Computed properties of Au2CuSn (P4/mmm)

This crystal was built from Pd2CuSn (P4/mmm) by replacing Pd by Au.

Our DFT code relaxed the cell in r2SCAN, with our DFT code's soft PAW datasets, plane waves to 500 eV, Gaussian smearing of 0.1 eV. A copy was also relaxed with the hybrid HSE06 (our DFT code), PBEsol (our DFT code) and the machine-learned potential PET-OMat-S.

Computing times, on virtual CPUs of a shared AMD EPYC server
Method | k-points | One run
r2SCAN (our DFT code) | 9×9×9 | 26 s on 1 CPU
r2SCAN (VASP) | 9×9×9 | not given
PBEsol (our DFT code) | 9×9×9 | 16 s on 1 CPU
OFR2 (VASP) | 9×9×9 | not given
r2SCAN+rVV10 (our DFT code) | 9×9×9 | 53 s on 1 CPU
HSE06 (our DFT code) | 7×7×7 | 54 s on 2 CPUs
PET-OMat-S | n/a | under 1 s on 1 CPU
One run is the wall time to compute the 4-atom cell from scratch, at fixed geometry with those k-points, plus any analysis of its bands, orbitals and charges, which differs between methods.

A machine-learned potential finds that this structure, once disturbed, distorts and gains at least 61 meV per atom. r2SCAN: This metal's shear constants change too much with the k-mesh or smearing to give. HSE06 tends to make a metal's bands too wide and its moments too large, so a GGA is often nearer to measurement. The density of states is a broadened average over interpolated bands, and can be 20% or more from the value at the Fermi level itself.

The crystal is tetragonal (P4/mmm). Its primitive cell in POSCAR format:
Au2CuSn
1.0
4.1499 0 0
0 4.1499 0
0 0 4.0513
Cu Au Sn
1 2 1
Direct
0.5 0.5 0
0.5 0 0.5
0 0.5 0.5
0 0 0

Formation energy (eV/atom): r2SCAN gives 0.044, HSE06 gives −0.019, PBEsol gives −0.017, PET-OMat-S gives −0.010
Volume per atom (Å³): r2SCAN gives 17.44, HSE06 gives 17.66, PBEsol gives 17.04, PET-OMat-S gives 18.03
Bulk modulus (GPa): r2SCAN gives 120, HSE06 gives 107, PBEsol gives 130
Density of states at E_F (states/eV per atom): r2SCAN gives 0.29, HSE06 gives 0.26, PBEsol gives 0.31
Shear modulus (GPa): PBEsol gives 18
Debye temperature from elasticity (K): PBEsol gives 150

It has no band gap in r2SCAN. It has none in HSE06 either.

At 0 K, PBEsol finds no imaginary vibration at the zone centre, though PET-OMat-S finds almost no stiffness against one strain. In r2SCAN it is unstable against its elements.